Tetragonal Ba4Mg4Pb3Ge from first principles

Ba4Mg4Pb3Ge was modelled from BaCaPb (P4/nmm) by replacing Ca by Mg, then replacing 25% of the Pb by Ge in an ordered pattern.

Our DFT code relaxed the cell in r2SCAN, with our DFT code's soft PAW datasets, plane waves to 500 eV, Gaussian smearing of 0.1 eV. A copy was also relaxed with the hybrid HSE06 (our DFT code) and PBEsol (our DFT code).

Computing times, on virtual CPUs of a shared AMD EPYC server
Method | k-points | One run
r2SCAN (our DFT code) | 5×5×5 | 1.7 min on 1 CPU
PBEsol (our DFT code) | 5×5×5 | 54 s on 1 CPU
rSCAN (VASP) | 5×5×5 | not given
mTASK (VASP) | 5×5×5 | not given
HSE06 (our DFT code) | 5×5×5 | 80 s on 8 CPUs
One run is the wall time to compute the 12-atom cell from scratch, at fixed geometry with those k-points, plus any analysis of its bands, orbitals and charges, which differs between methods.

HSE06 tends to make a metal's bands too wide and its moments too large, so a GGA is often nearer to measurement. The density of states is a broadened average over interpolated bands, and can be 20% or more from the value at the Fermi level itself.

The crystal is tetragonal (I4mm). Its primitive cell in POSCAR format:
Ba4Mg4Pb3Ge
1.0
-4.9158 4.9158 0
-4.9158 -4.9158 0
4.9158 0 8.1638
Mg Ba Ge Pb
4 4 1 3
Direct
0.0061 0.0061 0.9952
0.4891 0.4891 0.9952
0.0061 0.4891 0.9952
0.4891 0.0061 0.9952
0.9168 0.9168 0.3336
0.4168 0.4168 0.3336
0.5853 0.0853 0.6707
0.0853 0.5853 0.6707
0.1483 0.1483 0.7965
0.6426 0.6426 0.7852
0.3572 0.8572 0.2144
0.8572 0.3572 0.2144

Formation energy (eV/atom): r2SCAN gives −0.638, HSE06 gives −0.600, PBEsol gives −0.539
Volume per atom (Å³): r2SCAN gives 32.88, HSE06 gives 32.93, PBEsol gives 31.79
Bulk modulus (GPa): r2SCAN gives 31, PBEsol gives 32
Density of states within 0.4 eV of E_F (states/eV per atom): r2SCAN gives 0.16, HSE06 gives 0.11, PBEsol gives 0.27
Shear modulus (GPa): r2SCAN gives 22, PBEsol gives 21

It has no band gap in r2SCAN, and the states at the Fermi level are mainly Pb p and Ba d. It has none in HSE06 either.

At 0 K, PBEsol finds no imaginary vibration at the zone centre. Its r2SCAN energy of mixing from BaMgPb and BaMgGe in the P4/nmm structure is +12 meV/atom.